Relaxed structures: Ti4O5

In Ti4O5, one O atom in 20 (5-fold site) was replaced by C, S or Se. All runs used one cell of 36 atoms, in which the atoms and the lattice relaxed.

Ti4O5 (I4/m), relaxed in HSE03:
{"group": "I4/m", "cell": {"a": 6.574, "c": 4.124}, "sites": [["O", "2a", 0, 0, 0], ["O", "8h", 0.0888, 0.6883, 0.5], ["Ti", "8h", 0.1108, 0.718, 0]]}

C substituting for O (5-fold site) in Ti4O5 (I4/m), 1 in 20, relaxed in r2SCAN:
36
Lattice="6.6165 0.0122 4.1418 6.6165 0.0122 -4.1418 0.0122 6.6009 -4.1418" pbc="T T T"
O 7.21 4.578 -6.211
O 4.559 5.98 -6.232
Ti 5.882 1.844 -4.142
O 7.843 2.695 -4.142
O 5.385 3.912 -4.142
Ti 7.356 4.748 -4.142
O 2.685 5.346 -4.142
O 9.364 5.31 -4.142
Ti 4.71 5.95 -4.142
Ti 11.414 5.919 -4.142
O 6.608 6.61 -4.142
O 8.653 0.632 -2.061
Ti 10.615 1.425 -2.127
O 6.007 2.053 -2.072
Ti 1.46 2.626 -2.064
Ti 8.077 2.639 -2.077
O 3.328 3.319 -2.128
Ti 5.192 4.011 -2.062
Ti 11.809 4.023 -2.08
O 7.21 4.578 -2.072
Ti 2.574 5.171 -2.051
Ti 9.19 5.183 -2.091
O 4.559 5.98 -2.052
Ti 3.998 1.413 -2.015
O 9.944 3.331 -2.013
O 0.05 0.024 0
Ti 8.502 0.661 0
Ti 2.029 0.766 0
O 10.518 1.237 0
C 3.951 1.349 0
Ti 5.882 1.874 0
O 7.887 2.695 0
O 5.385 3.92 0
Ti 7.3 4.755 0
O 8.653 0.632 2.061
O 6.007 2.053 2.072

C substituting for O (5-fold site) in Ti4O5 (I4/m), 1 in 20, relaxed in PBEsol:
36
Lattice="6.5572 0.0109 4.1251 6.5572 0.0109 -4.1251 0.0109 6.5539 -4.1251" pbc="T T T"
O 7.152 4.556 -6.185
O 4.537 5.945 -6.202
Ti 5.84 1.84 -4.125
O 7.785 2.682 -4.125
O 5.318 3.876 -4.125
Ti 7.274 4.709 -4.125
O 2.672 5.284 -4.125
O 9.266 5.266 -4.125
Ti 4.668 5.906 -4.125
Ti 11.288 5.869 -4.125
O 8.56 0.625 -2.056
Ti 10.518 1.412 -2.117
O 5.954 2.024 -2.062
Ti 1.434 2.604 -2.058
Ti 7.992 2.615 -2.067
O 3.291 3.292 -2.111
Ti 5.148 3.978 -2.056
Ti 11.705 3.989 -2.069
O 7.152 4.556 -2.065
Ti 2.566 5.144 -2.051
Ti 9.123 5.155 -2.074
Ti 3.961 1.401 -2.008
O 9.848 3.303 -2.014
O 4.537 5.945 -2.048
O 0.032 0.012 0
O 6.543 0.014 0
Ti 1.985 0.738 0
Ti 8.436 0.667 0
O 10.428 1.239 0
C 3.908 1.344 0
Ti 5.842 1.87 0
O 7.844 2.685 0
O 5.323 3.892 0
Ti 7.242 4.712 0
O 8.56 0.625 2.056
O 5.954 2.024 2.062

C substituting for O (5-fold site) in Ti4O5 (I4/m), 1 in 20, relaxed in HSE06:
36
Lattice="6.636 0.0096 4.1114 6.636 0.0096 -4.1114 0.0097 6.5562 -4.1114" pbc="T T T"
O 7.174 4.575 -6.165
O 4.527 5.947 -6.189
Ti 5.873 1.741 -4.111
O 7.842 2.639 -4.111
O 5.423 3.846 -4.111
Ti 7.399 4.688 -4.111
O 2.723 5.315 -4.111
O 9.406 5.267 -4.111
Ti 4.727 5.887 -4.111
Ti 11.462 5.916 -4.111
O 0.109 6.531 -4.111
O 6.606 6.545 -4.111
Ti 10.634 1.404 -2.1
O 6.011 2.054 -2.062
Ti 8.123 2.679 -2.066
O 3.388 3.305 -2.107
Ti 5.22 4.025 -2.056
Ti 11.856 4.035 -2.056
O 7.174 4.575 -2.058
Ti 9.156 5.118 -2.078
O 8.687 0.643 -2.046
Ti 3.998 1.395 -2.012
Ti 1.487 2.67 -2.045
O 10.024 3.315 -2.004
Ti 2.52 5.109 -2.033
O 4.527 5.947 -2.034
Ti 8.5 0.623 0
Ti 2.073 0.777 0
O 10.49 1.234 0
C 3.97 1.341 0
Ti 5.886 1.836 0
O 7.892 2.65 0
O 5.458 3.905 0
Ti 7.402 4.665 0
O 8.687 0.643 2.046
O 6.011 2.054 2.062

S substituting for O (5-fold site) in Ti4O5 (I4/m), 1 in 20, relaxed in r2SCAN:
36
Lattice="6.7629 0.0209 4.1644 6.7629 0.0209 -4.1644 0.0214 6.5607 -4.1644" pbc="T T T"
O 7.369 4.552 -6.25
O 4.631 5.896 -6.249
Ti 5.96 1.934 -4.164
O 7.902 2.625 -4.164
O 5.567 4.026 -4.164
Ti 7.607 4.712 -4.164
O 9.628 5.222 -4.164
O 2.802 5.299 -4.164
Ti 11.588 5.88 -4.164
Ti 4.796 6.061 -4.164
O 6.771 6.542 -4.164
O 13.445 6.587 -4.164
O 3.409 3.319 -2.269
Ti 4.227 1.42 -2.192
O 8.894 0.661 -2.05
O 6.238 2.02 -2.09
Ti 1.525 2.643 -2.087
Ti 8.288 2.664 -2.078
Ti 5.317 3.91 -2.109
Ti 12.08 3.931 -2.055
O 7.369 4.552 -2.079
Ti 2.615 5.151 -2.082
Ti 9.378 5.172 -2.082
O 4.631 5.896 -2.079
Ti 10.99 1.441 -1.973
O 10.172 3.34 -1.895
Ti 1.793 0.556 0
Ti 8.673 0.57 0
O 10.714 1.236 0
S 3.811 1.742 0
Ti 6.091 1.874 0
O 8.049 2.62 0
O 5.616 3.953 0
Ti 7.56 4.739 0
O 8.894 0.661 2.05
O 6.238 2.02 2.09

S substituting for O (5-fold site) in Ti4O5 (I4/m), 1 in 20, relaxed in PBEsol:
36
Lattice="6.6617 0.0319 4.1606 6.6617 0.0319 -4.1606 0.0318 6.5241 -4.1606" pbc="T T T"
O 7.271 4.554 -6.242
O 4.601 5.877 -6.244
Ti 5.884 1.908 -4.161
O 7.814 2.629 -4.161
O 5.454 3.988 -4.161
Ti 7.465 4.679 -4.161
O 2.775 5.244 -4.161
O 9.446 5.223 -4.161
Ti 11.408 5.898 -4.161
Ti 4.717 5.998 -4.161
O 6.684 6.517 -4.161
O 13.275 6.561 -4.161
Ti 4.146 1.394 -2.192
O 3.362 3.295 -2.23
O 8.739 0.661 -2.054
O 6.13 2.001 -2.098
Ti 1.483 2.614 -2.1
Ti 8.145 2.646 -2.061
Ti 5.251 3.912 -2.105
Ti 11.913 3.944 -2.056
O 7.271 4.554 -2.079
Ti 2.604 5.13 -2.086
Ti 9.266 5.162 -2.074
O 4.601 5.877 -2.077
Ti 10.807 1.426 -1.969
O 10.023 3.327 -1.93
Ti 1.796 0.568 0
Ti 8.55 0.638 0
O 10.541 1.301 0
S 3.786 1.742 0
Ti 6.052 1.891 0
O 7.988 2.656 0
O 5.516 3.947 0
Ti 7.456 4.708 0
O 8.739 0.661 2.054
O 6.13 2.001 2.098

Se substituting for O (5-fold site) in Ti4O5 (I4/m), 1 in 20, relaxed in r2SCAN:
36
Lattice="6.7277 0.0436 4.2272 6.7277 0.0436 -4.2272 0.0433 6.5845 -4.2272" pbc="T T T"
O 7.388 4.558 -6.347
O 4.648 5.961 -6.341
Ti 5.924 1.967 -4.227
O 7.87 2.659 -4.227
O 5.514 4.013 -4.227
Ti 7.537 4.702 -4.227
O 2.841 5.297 -4.227
O 9.488 5.344 -4.227
Ti 11.505 5.899 -4.227
Ti 4.795 5.964 -4.227
O 6.777 6.543 -4.227
O 13.348 6.663 -4.227
Ti 4.199 1.457 -2.312
O 3.351 3.348 -2.273
Ti 1.438 2.555 -2.225
Ti 5.287 3.972 -2.15
Ti 2.663 5.202 -2.163
O 8.842 0.673 -2.08
O 6.174 2.048 -2.136
Ti 12.015 4.015 -2.077
O 7.388 4.558 -2.107
Ti 9.391 5.246 -2.064
O 4.648 5.961 -2.113
Ti 8.166 2.599 -2.002
O 10.079 3.392 -1.954
Ti 10.926 1.501 -1.915
Ti 1.754 0.53 0
Ti 8.589 0.745 0
O 10.661 1.286 0
Se 3.859 1.808 0
Ti 6.299 1.913 0
O 8.187 2.792 0
O 5.632 3.989 0
Ti 7.55 4.834 0
O 8.842 0.673 2.08
O 6.174 2.048 2.136

Se substituting for O (5-fold site) in Ti4O5 (I4/m), 1 in 20, relaxed in PBEsol:
36
Lattice="6.6693 0.0446 4.1952 6.6693 0.0446 -4.1952 0.0443 6.5306 -4.1952" pbc="T T T"
O 7.305 4.555 -6.299
O 4.629 5.899 -6.295
Ti 5.885 1.914 -4.195
O 7.798 2.637 -4.195
O 5.449 3.985 -4.195
Ti 7.462 4.676 -4.195
O 2.797 5.258 -4.195
O 9.429 5.266 -4.195
Ti 11.417 5.92 -4.195
Ti 4.731 5.961 -4.195
O 6.71 6.516 -4.195
O 13.279 6.587 -4.195
Ti 4.154 1.386 -2.268
O 3.361 3.304 -2.286
Ti 1.46 2.579 -2.169
O 8.747 0.661 -2.071
O 6.121 2.021 -2.124
Ti 5.259 3.943 -2.148
O 7.305 4.555 -2.091
Ti 2.638 5.139 -2.125
Ti 9.307 5.184 -2.07
O 4.629 5.899 -2.095
Ti 8.129 2.623 -2.026
Ti 11.928 3.988 -2.047
Ti 10.823 1.431 -1.927
O 10.03 3.349 -1.91
Ti 1.763 0.554 0
Ti 8.541 0.697 0
O 10.549 1.327 0
Se 3.778 1.899 0
Ti 6.184 1.906 0
O 8.093 2.721 0
O 5.566 3.971 0
Ti 7.482 4.742 0
O 8.747 0.661 2.071
O 6.121 2.021 2.124

Se substituting for O (5-fold site) in Ti4O5 (I4/m), 1 in 20, relaxed in HSE03:
36
Lattice="6.7244 0.0321 4.2137 6.7244 0.0321 -4.2137 0.0322 6.5592 -4.2137" pbc="T T T"
O 7.39 4.495 -6.325
O 4.613 5.911 -6.316
Ti 5.913 1.991 -4.214
O 7.862 2.666 -4.214
O 5.512 4.01 -4.214
Ti 7.557 4.685 -4.214
O 2.855 5.244 -4.214
O 9.512 5.342 -4.214
Ti 11.494 5.845 -4.214
Ti 4.768 5.945 -4.214
O 6.772 6.487 -4.214
O 13.322 6.62 -4.214
Ti 4.217 1.483 -2.31
Ti 1.396 2.5 -2.26
O 3.292 3.352 -2.256
Ti 2.621 5.214 -2.185
O 8.842 0.669 -2.065
O 6.192 1.998 -2.128
Ti 5.254 3.891 -2.143
Ti 11.979 3.923 -2.071
O 7.39 4.495 -2.102
O 4.613 5.911 -2.112
Ti 8.12 2.532 -1.954
O 10.016 3.384 -1.958
Ti 9.346 5.246 -2.029
Ti 10.941 1.516 -1.904
Ti 1.769 0.501 0
Ti 8.594 0.752 0
O 10.674 1.277 0
Se 3.858 1.806 0
Ti 6.309 1.892 0
O 8.18 2.78 0
O 5.642 3.964 0
Ti 7.566 4.817 0
O 8.842 0.669 2.065
O 6.192 1.998 2.128

Se substituting for O (5-fold site) in Ti4O5 (I4/m), 1 in 20, relaxed in HSE06:
36
Lattice="6.726 0.0285 4.2149 6.726 0.0285 -4.2149 0.0287 6.557 -4.2149" pbc="T T T"
O 7.391 4.487 -6.328
O 4.605 5.909 -6.313
Ti 5.919 1.987 -4.215
O 7.869 2.662 -4.215
O 5.513 3.991 -4.215
Ti 7.566 4.674 -4.215
O 2.856 5.233 -4.215
O 9.517 5.348 -4.215
Ti 11.491 5.843 -4.215
Ti 4.774 5.911 -4.215
O 6.77 6.473 -4.215
Ti 4.215 1.484 -2.319
Ti 1.389 2.495 -2.269
O 3.286 3.352 -2.249
Ti 2.611 5.217 -2.191
O 8.842 0.669 -2.065
O 6.191 1.994 -2.125
Ti 5.25 3.89 -2.147
Ti 11.976 3.918 -2.068
O 7.391 4.487 -2.102
O 4.605 5.909 -2.117
O 10.012 3.381 -1.966
Ti 9.337 5.246 -2.024
Ti 10.941 1.512 -1.896
Ti 8.115 2.524 -1.945
O 13.29 0.056 0
Ti 1.771 0.495 0
Ti 8.592 0.754 0
O 10.679 1.293 0
Se 3.87 1.781 0
Ti 6.321 1.888 0
O 8.186 2.781 0
O 5.637 3.96 0
Ti 7.567 4.813 0
O 8.842 0.669 2.065
O 6.191 1.994 2.125
